Relaxed structures: AgAlSe2

In AgAlSe2, one Al atom in 8 was replaced by Fe or Co. All runs used one cell of 32 atoms, in which the atoms and the lattice relaxed.

AgAlSe2 (I-42d), relaxed in r2SCANh:
{"group": "I-42d", "cell": {"a": 6.002, "c": 10.906}, "sites": [["Ag", "4a", 0, 0, 0], ["Al", "4b", 0, 0, 0.5], ["Se", "8d", 0.2115, 0.75, 0.625]]}

Fe substituting for Al in AgAlSe2 (I-42d), 1 in 8, spin-polarized, relaxed in r2SCAN:
{"group": "I-4", "cell": {"a": 8.477, "c": 21.916}, "sites": [["Ag", "4e", 0, 0, 0.2519], ["Ag", "4f", 0, 0.5, 0.5019], ["Ag", "8g", 0.2467, 0.2492, 0.6256], ["Al", "2a", 0, 0, 0], ["Al", "2b", 0, 0, 0.5], ["Al", "2c", 0, 0.5, 0.25], ["Al", "8g", 0.2481, 0.2511, 0.3752], ["Fe", "2d", 0, 0.5, 0.75], ["Se", "8g", 0.0173, 0.2329, 0.4382], ["Se", "8g", 0.0176, 0.732, 0.1877], ["Se", "8g", 0.0189, 0.2303, 0.9369], ["Se", "8g", 0.0211, 0.7311, 0.6873]]}

Fe substituting for Al in AgAlSe2 (I-42d), 1 in 8, spin-polarized, relaxed in PBEsol:
{"group": "I-4", "cell": {"a": 8.34, "c": 22.048}, "sites": [["Ag", "4e", 0, 0, 0.2527], ["Ag", "4f", 0, 0.5, 0.5017], ["Ag", "8g", 0.2459, 0.2482, 0.6259], ["Al", "2a", 0, 0, 0], ["Al", "2b", 0, 0, 0.5], ["Al", "2c", 0, 0.5, 0.25], ["Al", "8g", 0.2486, 0.2502, 0.3748], ["Fe", "2d", 0, 0.5, 0.75], ["Se", "8g", 0.0138, 0.7364, 0.1879], ["Se", "8g", 0.0141, 0.2366, 0.438], ["Se", "8g", 0.0145, 0.2341, 0.9367], ["Se", "8g", 0.0174, 0.7318, 0.6881]]}

Fe substituting for Al in AgAlSe2 (I-42d), 1 in 8, spin-polarized, relaxed in r2SCAN+rVV10:
{"group": "I-4", "cell": {"a": 8.442, "c": 21.772}, "sites": [["Ag", "4e", 0, 0, 0.2518], ["Ag", "4f", 0, 0.5, 0.5021], ["Ag", "8g", 0.2463, 0.2491, 0.6257], ["Al", "2a", 0, 0, 0], ["Al", "2b", 0, 0, 0.5], ["Al", "2c", 0, 0.5, 0.25], ["Al", "8g", 0.248, 0.2512, 0.3752], ["Fe", "2d", 0, 0.5, 0.75], ["Se", "8g", 0.0166, 0.2337, 0.4382], ["Se", "8g", 0.0167, 0.7327, 0.1877], ["Se", "8g", 0.0181, 0.2309, 0.9369], ["Se", "8g", 0.0207, 0.7317, 0.6874]]}

Fe substituting for Al in AgAlSe2 (I-42d), 1 in 8, spin-polarized, relaxed in HSE06:
{"group": "I-4", "cell": {"a": 8.493, "c": 22.025}, "sites": [["Ag", "4e", 0, 0, 0.251], ["Ag", "4f", 0, 0.5, 0.5015], ["Ag", "8g", 0.2484, 0.2497, 0.6252], ["Al", "2a", 0, 0, 0], ["Al", "2b", 0, 0, 0.5], ["Al", "2c", 0, 0.5, 0.25], ["Al", "8g", 0.2481, 0.2511, 0.3753], ["Fe", "2d", 0, 0.5, 0.75], ["Se", "8g", 0.0179, 0.232, 0.4381], ["Se", "8g", 0.0186, 0.7311, 0.1876], ["Se", "8g", 0.0198, 0.2299, 0.9371], ["Se", "8g", 0.0211, 0.7312, 0.687]]}

Fe substituting for Al in AgAlSe2 (I-42d), 1 in 8, spin-polarized, relaxed in r2SCANh:
{"group": "I-4", "cell": {"a": 8.478, "c": 21.871}, "sites": [["Ag", "4e", 0, 0, 0.2512], ["Ag", "4f", 0, 0.5, 0.5017], ["Ag", "8g", 0.2476, 0.2497, 0.6253], ["Al", "2a", 0, 0, 0], ["Al", "2b", 0, 0, 0.5], ["Al", "2c", 0, 0.5, 0.25], ["Al", "8g", 0.2481, 0.2511, 0.3753], ["Fe", "2d", 0, 0.5, 0.75], ["Se", "8g", 0.0177, 0.2322, 0.4381], ["Se", "8g", 0.0183, 0.7312, 0.1876], ["Se", "8g", 0.0196, 0.2299, 0.9371], ["Se", "8g", 0.0213, 0.7313, 0.6871]]}

Co substituting for Al in AgAlSe2 (I-42d), 1 in 8, spin-polarized, relaxed in r2SCAN (doubtful: two programs disagree under PBEsol):
{"group": "I-4", "cell": {"a": 8.465, "c": 21.866}, "sites": [["Ag", "4e", 0, 0, 0.253], ["Ag", "4f", 0, 0.5, 0.5013], ["Ag", "8g", 0.2436, 0.2501, 0.6262], ["Al", "2a", 0, 0, 0], ["Al", "2b", 0, 0, 0.5], ["Al", "2c", 0, 0.5, 0.25], ["Al", "8g", 0.2485, 0.2503, 0.3747], ["Co", "2d", 0, 0.5, 0.75], ["Se", "8g", 0.0168, 0.7327, 0.1878], ["Se", "8g", 0.0171, 0.2327, 0.4378], ["Se", "8g", 0.0186, 0.2308, 0.9369], ["Se", "8g", 0.0217, 0.7279, 0.6882]]}

Co substituting for Al in AgAlSe2 (I-42d), 1 in 8, spin-polarized, relaxed in PBEsol (doubtful):
{"group": "I-4", "cell": {"a": 8.292, "c": 22.16}, "sites": [["Ag", "4e", 0, 0, 0.255], ["Ag", "4f", 0, 0.5, 0.501], ["Ag", "8g", 0.2468, 0.753, 0.3739], ["Al", "2a", 0, 0, 0], ["Al", "2b", 0, 0, 0.5], ["Al", "2c", 0, 0.5, 0.25], ["Al", "8g", 0.2476, 0.749, 0.6259], ["Co", "2d", 0, 0.5, 0.75], ["Se", "8g", 0.0128, 0.2349, 0.9368], ["Se", "8g", 0.014, 0.7266, 0.6889], ["Se", "8g", 0.0149, 0.738, 0.1884], ["Se", "8g", 0.0155, 0.2362, 0.4375]]}

Co substituting for Al in AgAlSe2 (I-42d), 1 in 8, spin-polarized, relaxed in r2SCAN+rVV10:
{"group": "I-4", "cell": {"a": 8.432, "c": 21.722}, "sites": [["Ag", "4e", 0, 0, 0.2531], ["Ag", "4f", 0, 0.5, 0.5014], ["Ag", "8g", 0.2429, 0.25, 0.6265], ["Al", "2a", 0, 0, 0], ["Al", "2b", 0, 0, 0.5], ["Al", "2c", 0, 0.5, 0.25], ["Al", "8g", 0.2485, 0.2507, 0.3747], ["Co", "2d", 0, 0.5, 0.75], ["Se", "8g", 0.0157, 0.7334, 0.1878], ["Se", "8g", 0.0164, 0.2335, 0.4378], ["Se", "8g", 0.0177, 0.2314, 0.9368], ["Se", "8g", 0.0217, 0.7282, 0.6884]]}

Co substituting for Al in AgAlSe2 (I-42d), 1 in 8, spin-polarized, relaxed in r2SCANh:
{"group": "I-4", "cell": {"a": 8.466, "c": 21.84}, "sites": [["Ag", "4e", 0, 0, 0.2524], ["Ag", "4f", 0, 0.5, 0.5012], ["Ag", "8g", 0.2439, 0.2508, 0.626], ["Al", "2a", 0, 0, 0], ["Al", "2b", 0, 0, 0.5], ["Al", "2c", 0, 0.5, 0.25], ["Al", "8g", 0.2483, 0.251, 0.375], ["Co", "2d", 0, 0.5, 0.75], ["Se", "8g", 0.0173, 0.732, 0.1879], ["Se", "8g", 0.0175, 0.2321, 0.4378], ["Se", "8g", 0.0193, 0.2302, 0.937], ["Se", "8g", 0.0229, 0.7278, 0.6881]]}
